Computed properties of Hf3ZrS5Se3 (Cm)

The starting structure is that of HfS2 (P-3m1), with 1/4 of the Hf replaced by Zr and 3/8 of the S replaced by Se in one ordered arrangement.

Structure relaxed by r2SCAN+D3(BJ) in our DFT code. Relaxed separately: PBE+D3(BJ) (our DFT code) and the machine-learned potential PET-OMat-S+D3(BJ).

Computing times, on virtual CPUs of a shared Intel Xeon (Granite Rapids) server
Method | k-points | One run
r2SCAN+D3(BJ) (our DFT code) | 7×4×7 | 3.1 min on 6 CPUs
r2SCAN+D3(BJ) (VASP) | 7×4×7 | not given
PBE+D3(BJ) (our DFT code) | 7×4×7 | 3.4 min on 2 CPUs
r2SCAN+D3(BJ)-ATM (our DFT code) | 7×4×7 | 2.3 min on 4 CPUs
PET-OMat-S+D3(BJ) | n/a | under 1 s on 1 CPU
One run is the wall time to compute the 12-atom cell from scratch, at fixed geometry with those k-points, plus any analysis of its bands, orbitals and charges, which differs between methods.

The formation energy's elemental references include the S8 molecule.

data_Hf3ZrS5Se3
_symmetry_space_group_name_H-M 'Cm'
_symmetry_Int_Tables_number 8
_cell_length_a 24.928
_cell_length_b 3.684
_cell_length_c 6.377
_cell_angle_alpha 90
_cell_angle_beta 104.49
_cell_angle_gamma 90
loop_
_atom_site_label
_atom_site_fract_x
_atom_site_fract_y
_atom_site_fract_z
S1 0.8116 0 0.4843
S2 0.4411 0 0.7713
S3 0.3102 0 0.9763
S4 0.5573 0 0.22
S5 0.1929 0 0.5329
Se1 0.9329 0 0.2643
Se2 0.0652 0 0.7253
Se3 0.6857 0 0.0237
Zr1 0.2533 0 0.2588
Hf1 0.9992 0 0.9955
Hf2 0.499 0 0.4952
Hf3 0.7516 0 0.7523

At 0 K, PET-OMat-S+D3(BJ) finds no imaginary vibration in a supercell of 48 atoms.

Property | r2SCAN+D3(BJ) | PBE+D3(BJ) | PET-OMat-S+D3(BJ)
Band gap (eV) | 0.88 | 0.41 | n/a
Formation energy (eV/atom) | −1.761 | −1.551 | −1.560
Volume per atom (Å³) | 23.62 | 22.78 | 22.75
Bulk modulus (GPa) | n/a | n/a | 39

In r2SCAN+D3(BJ) the gap is indirect; the valence edge is mainly Se p and S p; the conduction edge is mainly Hf d and Zr d.